Computed properties of In3GaN3Sb (R3m)

This crystal was modelled from In3GaAs3Sb (R3m; itself made from InAs by substitution) by replacing As by N.

How was it computed?
Our DFT code relaxed the cell in r2SCAN, with our DFT code's soft PAW datasets, plane waves to 500 eV, Gaussian smearing of 0.1 eV. A copy was also relaxed with the hybrid HSE06 (our DFT code) and PBEsol (our DFT code).

Computing times, on virtual CPUs of a shared AMD EPYC server
Method | k-points | One run
r2SCAN (our DFT code) | 11×11×11 | 2.9 min on 1 CPU
PBEsol (our DFT code) | 11×11×11 | 1.9 min on 1 CPU
r2SCAN-L (VASP) | 11×11×11 | not given
r2SCAN+SOC (our DFT code) | 11×11×11 | 1.8 min on 4 CPUs
HISS (our DFT code) | 10×10×10 | 60 s on 16 CPUs
HSE06 (our DFT code) | 10×10×10 | 55 s on 16 CPUs
One run is the wall time to compute the 8-atom cell from scratch, at fixed geometry with those k-points, plus any analysis of its bands, orbitals and charges, which differs between methods.

HSE06 tends to make a metal's bands too wide and its moments too large, so a GGA is often nearer to measurement. The density of states is a broadened average over interpolated bands, and can be 20% or more from the value at the Fermi level itself.

Where are the atoms?
The crystal is trigonal (R3m). Its primitive cell in POSCAR format:
In3GaN3Sb
1.0
-3.6811 0 0
1.8406 -3.188 0
1.8406 1.0627 12.5332
Ga N In Sb
1 3 3 1
Direct
0.0882 0.0441 0.1323
0.9871 0.9935 0.9806
0.5028 0.2514 0.7542
0.0183 0.5091 0.5274
0.6177 0.3088 0.9265
0.1353 0.5676 0.703
0.6534 0.8267 0.4801
0.4973 0.7486 0.246

What does the calculation predict?
Property | r2SCAN | HSE06 | PBEsol
Formation energy (eV/atom) | 0.018 | 0.155 | 0.091
Volume per atom (Å³) | 18.39 | 18.25 | 18.18
Bulk modulus (GPa) | n/a | n/a | 96
Density of states at E_F (states/eV per atom) | 0.14 | 0.15 | 0.13
Shear modulus (GPa) | n/a | n/a | 33
Debye temperature from elasticity (K) | n/a | n/a | 284

It has no band gap in r2SCAN. It has none in HISS or HSE06 either. The tight-binding model GFN1-xTB has no result, as it failed a test of convergence.

What is known of its stability?
At 0 K, r2SCAN finds no imaginary vibration at the zone centre.